Relaxed structures: ZrMoSi

Biaxial strain was applied to ZrMoSi in the (001) plane. Positive strain is tensile. The atoms and the rest of the lattice relaxed, so that the only stress is the imposed one.

ZrMoSi (Pnma), -0.75% biaxial strain in the (001) plane, relaxed in r2SCAN (VASP):
{"group": "Pnma", "cell": {"a": 6.937, "b": 3.498, "c": 8.257}, "sites": [["Mo", "4c", 0.1314, 0.25, 0.4385], ["Si", "4c", 0.243, 0.75, 0.6366], ["Zr", "4c", 0.0431, 0.25, 0.832]]}

ZrMoSi (Pnma), -0.75% biaxial strain in the (001) plane, relaxed in PBEsol (VASP):
{"group": "Pnma", "cell": {"a": 6.894, "b": 3.468, "c": 8.21}, "sites": [["Mo", "4c", 0.1309, 0.25, 0.4382], ["Si", "4c", 0.2436, 0.75, 0.6372], ["Zr", "4c", 0.0435, 0.25, 0.8324]]}

ZrMoSi (Pnma), +0.75% biaxial strain in the (001) plane, relaxed in r2SCAN (VASP):
{"group": "Pnma", "cell": {"a": 7.042, "b": 3.551, "c": 8.182}, "sites": [["Mo", "4c", 0.1304, 0.25, 0.4394], ["Si", "4c", 0.2432, 0.75, 0.6371], ["Zr", "4c", 0.0428, 0.25, 0.832]]}

ZrMoSi (Pnma), +0.75% biaxial strain in the (001) plane, relaxed in PBEsol (VASP):
{"group": "Pnma", "cell": {"a": 6.998, "b": 3.52, "c": 8.133}, "sites": [["Mo", "4c", 0.1298, 0.25, 0.4391], ["Si", "4c", 0.2437, 0.75, 0.6377], ["Zr", "4c", 0.0429, 0.25, 0.8323]]}

ZrMoSi (Pnma), +1.5% biaxial strain in the (001) plane, relaxed in r2SCAN (VASP):
{"group": "Pnma", "cell": {"a": 7.094, "b": 3.577, "c": 8.145}, "sites": [["Mo", "4c", 0.1299, 0.25, 0.4398], ["Si", "4c", 0.2433, 0.75, 0.6374], ["Zr", "4c", 0.0428, 0.25, 0.832]]}

ZrMoSi (Pnma), +1.5% biaxial strain in the (001) plane, relaxed in PBEsol (VASP):
{"group": "Pnma", "cell": {"a": 7.05, "b": 3.547, "c": 8.095}, "sites": [["Mo", "4c", 0.1292, 0.25, 0.4396], ["Si", "4c", 0.2437, 0.75, 0.638], ["Zr", "4c", 0.0427, 0.25, 0.8324]]}

ZrMoSi (Pnma), +1.5% biaxial strain in the (001) plane, other dimensions held, relaxed in r2SCAN (VASP):
{"group": "Pnma", "cell": {"a": 7.094, "b": 3.577, "c": 8.219}, "sites": [["Mo", "4c", 0.13, 0.25, 0.4397], ["Si", "4c", 0.2431, 0.75, 0.6371], ["Zr", "4c", 0.043, 0.25, 0.8318]]}

ZrMoSi (Pnma), +1.5% biaxial strain in the (001) plane, other dimensions held, relaxed in PBEsol (VASP):
{"group": "Pnma", "cell": {"a": 7.05, "b": 3.547, "c": 8.171}, "sites": [["Mo", "4c", 0.1294, 0.25, 0.4395], ["Si", "4c", 0.2435, 0.75, 0.6377], ["Zr", "4c", 0.0429, 0.25, 0.8322]]}
